Relaxed structures: Cd8S4SeTe3

One point defect at a time was put into Cd8S4SeTe3: S vacancy (site 1 of 4); Se-on-S antisite (site 3 of 4); Cd-on-Te antisite (site 3 of 3). The perfect cell has 32 atoms. Its lattice was held, and the atoms relaxed.

Cd8S4SeTe3 (P1), relaxed in PBEsol:
32
Lattice="7.994 -2.1591 0.0153 0 -8.6364 0.0006 -1.0233 2.16 -13.1966" pbc="T T T"
S 5.562 -2.157 -12.55
S 5.562 -6.475 -12.55
Te 1.287 -6.478 -12.022
Te 1.287 -2.159 -12.022
Cd 1.69 -4.318 -10.367
Cd 1.69 0 -10.367
Cd 5.061 -6.476 -10.014
Cd 5.061 -2.157 -10.014
S 3.903 -4.316 -9.188
S 3.903 0.002 -9.188
Te -0.472 -4.319 -8.671
Te -0.472 -0.001 -8.671
Cd -0.062 -6.478 -7.008
Cd -0.062 -2.16 -7.008
Cd 3.339 -4.317 -6.668
Cd 3.339 0.001 -6.669
S 2.173 -6.476 -5.86
S 2.173 -2.158 -5.86
Te 5.776 -8.637 -5.287
Te 5.776 -4.319 -5.287
Cd 6.185 -6.478 -3.642
Cd 6.185 -2.16 -3.642
Cd 1.715 -6.477 -3.312
Cd 1.715 -2.158 -3.312
S 0.472 -4.317 -2.578
S 0.472 0.001 -2.579
Se 4.083 -6.478 -2.074
Se 4.083 -2.159 -2.075
Cd 4.389 -8.637 -0.622
Cd 4.389 -4.318 -0.623
Cd 7.809 -6.476 -0.063
Cd 7.809 -2.158 -0.063

A neutral S vacancy (site 1 of 4) in Cd8S4SeTe3 (P1), 32-atom cell, relaxed in PBEsol:
31
Lattice="7.994 -2.1591 0.0153 0 -8.6364 0.0006 -1.0233 2.16 -13.1966" pbc="T T T"
Cd 6.401 -4.646 -13.122
S 5.494 -2.221 -12.549
Te 1.087 -2.159 -12.169
Te 1.456 -6.441 -12.011
Cd 1.64 -0.072 -10.424
Cd 4.906 -6.311 -10.335
Cd 1.526 -4.18 -10.349
Cd 5.043 -2.085 -9.992
S 3.878 0.091 -9.28
S 3.788 -4.224 -9.242
Te 7.304 -6.448 -8.724
Te -0.48 0 -8.672
Cd -0.098 -6.436 -7.046
Cd -0.097 -2.179 -6.999
Cd 3.346 -4.325 -6.693
Cd 3.339 0.039 -6.723
S 2.14 -6.458 -5.871
S 2.177 -2.16 -5.887
Te 5.761 -8.634 -5.286
Te 5.753 -4.313 -5.244
Cd 6.239 -6.486 -3.613
Cd 6.1 -2.146 -3.571
Cd 1.782 -6.468 -3.265
Cd 1.862 -2.22 -3.303
S 0.505 -0.066 -2.689
S 0.504 -4.349 -2.493
Se 4.159 -6.513 -1.982
Se 4.158 -1.887 -1.845
Cd 4.322 -4.227 -0.703
Cd 0.275 -0.719 -0.292
Cd 4.968 -8.334 -0.129

A neutral Se-on-S antisite (site 3 of 4) in Cd8S4SeTe3 (P1), 32-atom cell, relaxed in PBEsol:
32
Lattice="7.994 -2.1591 0.0153 0 -8.6364 0.0006 -1.0233 2.16 -13.1966" pbc="T T T"
S 5.564 -6.477 -12.553
S 5.56 -2.154 -12.561
Te 1.293 -6.481 -12.014
Te 1.278 -2.156 -12.024
Cd 1.675 -4.314 -10.369
Cd 1.69 -0.004 -10.362
Cd 5.048 -6.469 -10.028
Cd 5.066 -2.163 -10.043
S 3.899 -4.304 -9.217
S 3.916 -0.009 -9.213
Te -0.494 -4.301 -8.687
Te -0.484 -0.019 -8.686
Cd -0.137 -6.476 -7.051
Cd -0.05 -2.162 -7.008
Cd 3.391 -4.256 -6.703
Cd 3.373 -0.059 -6.703
Se 2.177 -6.471 -5.857
S 2.176 -2.162 -5.857
Te 5.768 -8.649 -5.267
Te 5.8 -4.309 -5.282
Cd 6.174 -6.476 -3.644
Cd 6.209 -2.163 -3.625
Cd 1.723 -2.163 -3.305
Cd 1.7 -6.472 -3.222
S 0.456 -4.304 -2.565
S 0.48 -0.012 -2.547
Se 4.093 -6.477 -2.051
Se 4.09 -2.16 -2.077
Cd 4.39 -8.645 -0.618
Cd 4.383 -4.31 -0.617
Cd 7.8 -6.472 -0.058
Cd 7.813 -2.161 -0.042
